Relaxed structures: SrTaNb2O6

A uniaxial stress strained SrTaNb2O6 along [001]. Positive strain is tensile. Indices refer to the conventional cell of the ordered crystal (Amm2). The atoms and the rest of the lattice relaxed, so that the only stress is the imposed one.

SrTaNb2O6 (Amm2), -1.6% uniaxial strain along [001], relaxed in LDA (VASP):
{"group": "Amm2", "cell": {"a": 2.901, "b": 11.698, "c": 7.177}, "sites": [["Nb", "4e", 0.5, 0.2388, 0.7301], ["O", "4d", 0, 0.1089, 0.6542], ["O", "4e", 0.5, 0.1068, 0.32], ["O", "4e", 0.5, 0.1793, 0.9833], ["Sr", "2a", 0, 0, 0.0943], ["Ta", "2b", 0.5, 0, 0.5305]]}

SrTaNb2O6 (Amm2), -0.8% uniaxial strain along [001], relaxed in LDA (VASP):
{"group": "Amm2", "cell": {"a": 2.899, "b": 11.668, "c": 7.236}, "sites": [["Nb", "4e", 0.5, 0.2383, 0.7315], ["O", "4d", 0, 0.109, 0.653], ["O", "4e", 0.5, 0.1067, 0.3195], ["O", "4e", 0.5, 0.1803, 0.984], ["Sr", "2a", 0, 0, 0.0954], ["Ta", "2b", 0.5, 0, 0.5287]]}

SrTaNb2O6 (Amm2), +0.8% uniaxial strain along [001], relaxed in LDA (VASP):
{"group": "Amm2", "cell": {"a": 2.894, "b": 11.605, "c": 7.352}, "sites": [["Nb", "4e", 0.5, 0.2372, 0.7343], ["O", "4d", 0, 0.1092, 0.6505], ["O", "4e", 0.5, 0.1067, 0.3187], ["O", "4e", 0.5, 0.1818, 0.985], ["Sr", "2a", 0, 0, 0.0974], ["Ta", "2b", 0.5, 0, 0.5255]]}

SrTaNb2O6 (Amm2), +1.6% uniaxial strain along [001], relaxed in LDA (VASP):
{"group": "Amm2", "cell": {"a": 2.892, "b": 11.571, "c": 7.411}, "sites": [["Nb", "4e", 0.5, 0.2366, 0.7358], ["O", "4d", 0, 0.1093, 0.6492], ["O", "4e", 0.5, 0.1067, 0.3184], ["O", "4e", 0.5, 0.1822, 0.9854], ["Sr", "2a", 0, 0, 0.0983], ["Ta", "2b", 0.5, 0, 0.524]]}

SrTaNb2O6 (Amm2), +1.6% uniaxial strain along [001], other dimensions held, relaxed in LDA (VASP):
{"group": "Amm2", "cell": {"a": 2.896, "b": 11.637, "c": 7.411}, "sites": [["Nb", "4e", 0.5, 0.2369, 0.7354], ["O", "4d", 0, 0.1092, 0.6493], ["O", "4e", 0.5, 0.1068, 0.3185], ["O", "4e", 0.5, 0.1829, 0.9852], ["Sr", "2a", 0, 0, 0.0994], ["Ta", "2b", 0.5, 0, 0.5239]]}
